Monoclinic Sb2SSeTe from first principles

The starting structure is that of Sb2Te3 (R-3m), with 1/3 of the Te replaced by S and 1/3 of the Te replaced by Se in one ordered arrangement.

VASP relaxed the cell in HSE06+D3, with PBE PAW potentials (S, Se, Sb_GW, Te_GW), a 370 eV cutoff, Gaussian smearing of 0.1 eV, 25% exact exchange screened at 0.2 1/Å, Pulay mixing, and energies, forces and stresses corrected to twice the k-points along each axis by r2SCAN's change. That geometry also served for r2SCAN+D4 (our DFT code). A copy was also relaxed with r2SCAN+D3(BJ) (our DFT code).

Computing times, on virtual CPUs of a shared AMD EPYC server
Method | k-points | One run
HSE06+D3 (VASP) | 3×3×3 | not given
r2SCAN+D3(BJ) (our DFT code) | 7×7×7 | 2.2 min on 6 CPUs
r2SCAN+D4 (our DFT code) | 7×7×7 | 3.1 min on 4 CPUs
SCAN+rVV10 (VASP) | 7×7×7 | not given
One run is the wall time to compute the 15-atom cell from scratch, at fixed geometry with those k-points, plus any analysis of its bands, orbitals and charges, which differs between methods. Semilocal runs correct the energies, forces and stresses of HSE06+D3 (VASP) for a coarse k-mesh, and a single run's time leaves them out.

Spin-orbit coupling is left out of the properties listed below, though the crystal holds Sb and Te. The formation energy's elemental references include the S8 molecule. HSE06+D3 (VASP): In tests on layered crystals, this functional mostly had a layer's own lattice within 1%, but put the layers 2 to 3% too far apart. The HSE06+D3 k-mesh is coarse, which can put its gap about 0.1 eV off.

The crystal is monoclinic (Cm). Its primitive cell in POSCAR format:
Sb2SSeTe
1.0
0 -4.0323 0
10.1634 2.0161 0.1358
1.3914 -2.0161 10.3892
S Se Sb Te
3 3 6 3
Direct
0.305 0.3522 0.7422
0.371 0.6815 0.9395
0.3472 0.0329 0.3386
0.9639 0.3358 0.4079
0.6599 0.984 0.6641
0.641 0.3477 0.0658
0.0095 0.8238 0.8047
0.6854 0.2247 0.8538
0.6671 0.8001 0.4659
0.3271 0.1731 0.5188
0.3318 0.7956 0.1321
0.9957 0.1928 0.2015
0.0042 0.0074 0.999
0.0163 0.6327 0.6001
0.6748 0.6157 0.266

Property | Method and value
Band gap (eV) | HSE06+D3 gives 0.49, r2SCAN+D3(BJ) gives 0.28, r2SCAN+D4 gives 0.32
Formation energy (eV/atom) | r2SCAN+D3(BJ) gives −0.215
Volume per atom (Å³) | HSE06+D3 gives 28.33, r2SCAN+D3(BJ) gives 28.44

In HSE06+D3 the conduction edge is mainly Sb p. rVV10 in our DFT code disagrees on the band gap, giving 0.00 eV.